Relaxed structures: Li2TaNbO6

In Li2TaNbO6, every Nb atom was replaced by V, As or Sb. Each began in the structure of Li2TaNbO6, and the atoms and the lattice relaxed within its symmetry.

Li2TaNbO6 (R-3), unstable to distortion according to a learned potential, relaxed in revTPSS (VASP):
{"group": "R-3", "cell": {"a": 5.204, "c": 13.855}, "sites": [["Li", "6c", 0, 0, 0.2804], ["Nb", "3a", 0, 0, 0], ["O", "18f", 0.0078, 0.6288, 0.2521], ["Ta", "3b", 0, 0, 0.5]]}

Li2TaVO6 (R-3), unstable to distortion according to a learned potential, relaxed in PBEsol (VASP):
{"group": "R-3", "cell": {"a": 5.032, "c": 13.466}, "sites": [["Li", "6c", 0, 0, 0.2834], ["O", "18f", 0.0056, 0.6168, 0.7454], ["Ta", "3b", 0, 0, 0.5], ["V", "3a", 0, 0, 0]]}

Li2TaVO6 (R-3), unstable to distortion according to a learned potential, relaxed in revTPSS (VASP):
{"group": "R-3", "cell": {"a": 5.056, "c": 13.565}, "sites": [["Li", "6c", 0, 0, 0.2844], ["O", "18f", 0.0045, 0.619, 0.7455], ["Ta", "3b", 0, 0, 0.5], ["V", "3a", 0, 0, 0]]}

Li2TaAsO6 (R-3), relaxed in PBEsol (VASP):
{"group": "R-3", "cell": {"a": 5.019, "c": 13.257}, "sites": [["As", "3a", 0, 0, 0], ["Li", "6c", 0, 0, 0.2786], ["O", "18f", 0.0101, 0.6186, 0.7454], ["Ta", "3b", 0, 0, 0.5]]}

Li2TaAsO6 (R-3), relaxed in revTPSS (VASP):
{"group": "R-3", "cell": {"a": 5.029, "c": 13.334}, "sites": [["As", "3a", 0, 0, 0], ["Li", "6c", 0, 0, 0.2803], ["O", "18f", 0.0103, 0.39, 0.7452], ["Ta", "3b", 0, 0, 0.5]]}

Li2TaSbO6 (R-3), relaxed in PBEsol (VASP):
{"group": "R-3", "cell": {"a": 5.172, "c": 13.637}, "sites": [["Li", "6c", 0, 0, 0.2744], ["O", "18f", 0.0047, 0.3774, 0.2517], ["Sb", "3a", 0, 0, 0], ["Ta", "3b", 0, 0, 0.5]]}

Li2TaSbO6 (R-3), relaxed in revTPSS (VASP):
{"group": "R-3", "cell": {"a": 5.182, "c": 13.708}, "sites": [["Li", "6c", 0, 0, 0.2771], ["O", "18f", 0.0047, 0.6286, 0.252], ["Sb", "3a", 0, 0, 0], ["Ta", "3b", 0, 0, 0.5]]}

Li2TaAsO6 (R-3), held on the lattice of Li2TaNbO6, relaxed in PBEsol (VASP):
{"group": "R-3", "cell": {"a": 5.166, "c": 13.726}, "sites": [["As", "3a", 0, 0, 0], ["Li", "6c", 0, 0, 0.283], ["O", "18f", 0.0066, 0.6006, 0.7446], ["Ta", "3b", 0, 0, 0.5]]}

Li2TaAsO6 (R-3), held on the lattice of Li2TaNbO6, relaxed in revTPSS (VASP):
{"group": "R-3", "cell": {"a": 5.204, "c": 13.855}, "sites": [["As", "3a", 0, 0, 0], ["Li", "6c", 0, 0, 0.2853], ["O", "18f", 0.0061, 0.4068, 0.7443], ["Ta", "3b", 0, 0, 0.5]]}
